Crystal record: PbMgCd2Zn2Se6 (Cm)

This crystal was modelled from PbCd3Zn2Se6 (Cm; itself made from CdSe by substitution) by replacing 33.3% of the Cd by Mg in an ordered pattern.

Structure relaxed by r2SCAN in our DFT code. Also run on that structure: G0W0@r2SCAN (VASP). Relaxed separately: PBEsol (our DFT code).

Computing times, on virtual CPUs of a shared AMD EPYC server
Method | k-points | One run
r2SCAN (our DFT code) | 6×6×3 | 3.9 min on 1 CPU
PBEsol (our DFT code) | 6×6×3 | 2.4 min on 1 CPU
r2SCAN+SOC (our DFT code) | 6×6×3 | 2.6 min on 4 CPUs
HSE06 (our DFT code) | 4×4×2 | 2.4 min on 2 CPUs
HISS (our DFT code) | 4×4×2 | 2.2 min on 2 CPUs
G0W0@r2SCAN (VASP) | 3×3×1 | not given
evGW0@r2SCAN (VASP) | 2×2×1 | not given
One run is the wall time to compute the 12-atom cell from scratch, at fixed geometry with those k-points, plus any analysis of its bands, orbitals and charges, which differs between methods. Semilocal runs correct the energies, forces and stresses of HSE06 (our DFT code) and HISS (our DFT code) for a coarse k-mesh, and a single run's time leaves them out.

The G0W0@r2SCAN k-mesh misses a band edge, which was reached by a step of 0.16 eV along the r2SCAN bands. Spin-orbit coupling is left out of the properties listed below, though the crystal holds Pb.

The crystal is monoclinic (Cm). Its primitive cell in POSCAR format:
PbMgCd2Zn2Se6
1.0
0 -4.2134 0
-7.6734 2.1067 0.4676
3.194 0 -10.137
Zn Se Mg Cd Pb
2 6 1 2 1
Direct
0.6193 0.2386 0.7037
0.202 0.4039 0.4502
0.4223 0.8446 0.9416
0.6983 0.3966 0.9455
0.0425 0.085 0.2879
0.3044 0.6089 0.3033
0.733 0.4661 0.5848
0.0238 0.0477 0.655
0.2903 0.5805 0.0395
0.9029 0.8057 0.7838
0.9132 0.8265 0.4017
0.5997 0.1995 0.1512

Property | r2SCAN | G0W0@r2SCAN | PBEsol
Band gap (eV) | 1.79 | 2.53 | 1.36
Formation energy (eV/atom) | −0.825 | n/a | −0.637
Volume per atom (Å³) | 26.79 | n/a | 25.98
Mean static permittivity | 11.4 | n/a | 12.8
Bulk modulus (GPa) | n/a | n/a | 41

In r2SCAN the gap is indirect; the valence edge is mainly Se p. The self-consistent evGW0@r2SCAN in the program VASP gives a band gap of 2.46 eV.

At 0 K, r2SCAN finds no imaginary vibration at the zone centre.